Relaxed structures: BaAlGeH

In BaAlGeH, every Ba atom was replaced by Sr or Pb. Each began in the structure of BaAlGeH, and the atoms and the lattice relaxed within its symmetry.

BaAlGeH (P3m1), relaxed in revPBE (SIESTA):
{"group": "P3m1", "cell": {"a": 4.415, "c": 5.315}, "sites": [["Al", "1a", 0, 0, 0.6436], ["Ba", "1b", "1/3", "2/3", 0.1011], ["Ge", "1c", "2/3", "1/3", 0.5488], ["H", "1a", 0, 0, 0.9725]]}

SrAlGeH (P3m1), relaxed in revPBE (SIESTA):
{"group": "P3m1", "cell": {"a": 4.308, "c": 5.076}, "sites": [["Al", "1a", 0, 0, 0.6434], ["Ge", "1c", "2/3", "1/3", 0.5349], ["H", "1a", 0, 0, 0.9894], ["Sr", "1b", "1/3", "2/3", 0.0983]]}

PbAlGeH (P3m1), relaxed in LDA (VASP):
{"group": "P3m1", "cell": {"a": 4.195, "c": 4.73}, "sites": [["Al", "1a", 0, 0, 0.6461], ["Ge", "1c", "2/3", "1/3", 0.5068], ["H", "1a", 0, 0, 0.0094], ["Pb", "1b", "1/3", "2/3", 0.1037]]}

PbAlGeH (P3m1), relaxed in revPBE (SIESTA):
{"group": "P3m1", "cell": {"a": 4.29, "c": 5.08}, "sites": [["Al", "1a", 0, 0, 0.6481], ["Ge", "1c", "2/3", "1/3", 0.5112], ["H", "1a", 0, 0, 0.9878], ["Pb", "1b", "1/3", "2/3", 0.1188]]}

PbAlGeH (P3m1), held on the lattice of BaAlGeH, relaxed in PBEsol (Quantum ESPRESSO):
{"group": "P3m1", "cell": {"a": 4.329, "c": 5.1}, "sites": [["Al", "1a", 0, 0, 0.6442], ["Ge", "1c", "2/3", "1/3", 0.5063], ["H", "1a", 0, 0, 0.983], ["Pb", "1b", "1/3", "2/3", 0.1325]]}

PbAlGeH (P3m1), held on the lattice of BaAlGeH, relaxed in LDA (VASP):
{"group": "P3m1", "cell": {"a": 4.303, "c": 5.03}, "sites": [["Al", "1a", 0, 0, 0.6452], ["Ge", "1c", "2/3", "1/3", 0.5054], ["H", "1a", 0, 0, 0.9879], ["Pb", "1b", "1/3", "2/3", 0.1275]]}

PbAlGeH (P3m1), held on the lattice of BaAlGeH, relaxed in revPBE (SIESTA):
{"group": "P3m1", "cell": {"a": 4.415, "c": 5.313}, "sites": [["Al", "1a", 0, 0, 0.6433], ["Ge", "1c", "2/3", "1/3", 0.5105], ["H", "1a", 0, 0, 0.9666], ["Pb", "1b", "1/3", "2/3", 0.1456]]}
